Crystal record: Bi4P3Cl3 (Cm)

The starting structure is that of Bi2Se3 (R-3m), with Se replaced by equal parts of P and Cl in one ordered arrangement.

Structure relaxed by PBE in the program VASP. Relaxed separately: the machine-learned potential MACE-MPA-0.

Computing times, on virtual CPUs of a shared server
Method | k-points | One run
PBE (VASP) | 9×4×9 | 2.7 min on 8 CPUs
SCAN (VASP) | 9×4×9 | 5.7 min on 16 CPUs
MACE-MPA-0 | n/a | under 1 s on 1 CPU
One run is the wall time to compute the 10-atom cell from scratch, at fixed geometry with those k-points, plus any analysis of its bands, orbitals and charges, which differs between methods.

A machine-learned potential finds that this structure, once disturbed, distorts and gains at least 29 meV per atom. The density of states is a broadened average over interpolated bands, and can be 20% or more from the value at the Fermi level itself. The formation energy's elemental references include orthorhombic P.

data_Bi4P3Cl3
_symmetry_space_group_name_H-M 'Cm'
_symmetry_Int_Tables_number 8
_cell_length_a 17.456
_cell_length_b 3.903
_cell_length_c 9.348
_cell_angle_alpha 90
_cell_angle_beta 114.15
_cell_angle_gamma 90
loop_
_atom_site_label
_atom_site_fract_x
_atom_site_fract_y
_atom_site_fract_z
P1 0.978 0 0.1006
P2 0.3128 0 0.7995
P3 0.1784 0 0.6572
Cl1 0.4868 0 0.4584
Cl2 0.8037 0 0.4511
Cl3 0.7114 0 0.0568
Bi1 0.5985 0 0.7594
Bi2 0.9118 0 0.7545
Bi3 0.1389 0 0.3303
Bi4 0.3798 0 0.1322

Property | PBE | MACE-MPA-0
Formation energy (eV/atom) | −0.234 | −0.336
Volume per atom (Å³) | 29.06 | 30.41
Density of states at E_F (states/eV per atom) | 0.26 | n/a

It has no band gap in PBE. Local-orbital PBEsol in the program SIESTA has no result, as it relaxes the crystal to another structure. Local-orbital LDA in the program CP2K has no result, as it relaxes the crystal to another structure.

At 0 K, MACE-MPA-0 finds almost no stiffness against one strain.